Relaxed structures: Ti5VC6

Films of Ti5VC6 with (010) faces were cut to different thicknesses. Each has the bulk's composition, and bare surfaces. Indices refer to the conventional cell of the ordered crystal (C2/m). On the cubic axes of the simpler crystal in which Ti and V aren't told apart, (010) is of the type {110}. The in-plane lattice was held at the bulk's, and all atoms relaxed.

The (010) surface of Ti5VC6 (C2/m), 4.5 Å film, relaxed in PBEsol (VASP):
12
Lattice="5.2211 0 0 -1.7413 4.921 0 0 0 16.0244" pbc="T T F"
C 0.897 1.268 6.52
C 2.583 3.653 6.52
Ti 2.611 0 6.613
Ti -0.871 2.46 6.613
Ti 0 0 8.012
C 3.465 1.241 8.012
V 1.74 2.46 8.012
C 0.015 3.679 8.012
Ti 2.611 0 9.412
Ti -0.871 2.46 9.412
C 0.897 1.268 9.504
C 2.583 3.653 9.504

The (010) surface of Ti5VC6 (C2/m), 9.0 Å film, relaxed in PBEsol (VASP):
24
Lattice="5.2211 0 0 -1.7413 4.921 0 0 0 20.5462" pbc="T T F"
Ti 2.611 0 6.645
C 0.898 1.271 6.559
Ti -0.871 2.46 6.645
C 2.582 3.65 6.559
V 1.74 2.46 7.922
Ti 0 0 7.986
C 3.465 1.241 7.967
C 0.014 3.68 7.967
C 0.877 1.236 9.519
C 2.603 3.685 9.519
Ti 2.611 0 9.565
Ti -0.871 2.46 9.56
Ti 0 0 10.986
C 3.473 1.225 11.027
Ti 1.74 2.46 10.981
C 0.007 3.696 11.027
V 2.611 0 12.624
C 0.885 1.219 12.579
Ti -0.871 2.46 12.56
C 2.595 3.702 12.579
Ti 0 0 13.902
Ti 1.74 2.46 13.901
C 3.452 1.189 13.987
C 0.027 3.732 13.987

The (010) surface of Ti5VC6 (C2/m), 13.6 Å film, relaxed in PBEsol (VASP):
36
Lattice="5.2211 0 0 -1.7413 4.921 0 0 0 25.068" pbc="T T F"
C 0.897 1.274 6.55
C 2.582 3.647 6.55
Ti 2.611 0 6.643
Ti -0.871 2.46 6.647
V 1.74 2.46 7.932
Ti 0 0 7.995
C 3.465 1.24 7.972
C 0.014 3.681 7.972
C 0.878 1.239 9.512
C 2.602 3.682 9.512
Ti 2.611 0 9.553
Ti -0.871 2.46 9.562
Ti 0 0 11.024
C 3.468 1.216 11.043
Ti 1.74 2.46 11.02
C 0.012 3.705 11.043
V 2.611 0 12.534
C 0.891 1.212 12.534
Ti -0.871 2.46 12.534
C 2.588 3.709 12.534
Ti 0 0 14.044
C 3.468 1.216 14.025
Ti 1.74 2.46 14.048
C 0.012 3.705 14.025
Ti 2.611 0 15.515
Ti -0.871 2.46 15.506
C 0.878 1.239 15.556
C 2.602 3.682 15.556
Ti 0 0 17.073
C 3.465 1.24 17.096
V 1.74 2.46 17.136
C 0.014 3.681 17.096
Ti 2.611 0 18.425
Ti -0.871 2.46 18.421
C 0.897 1.274 18.518
C 2.582 3.647 18.518
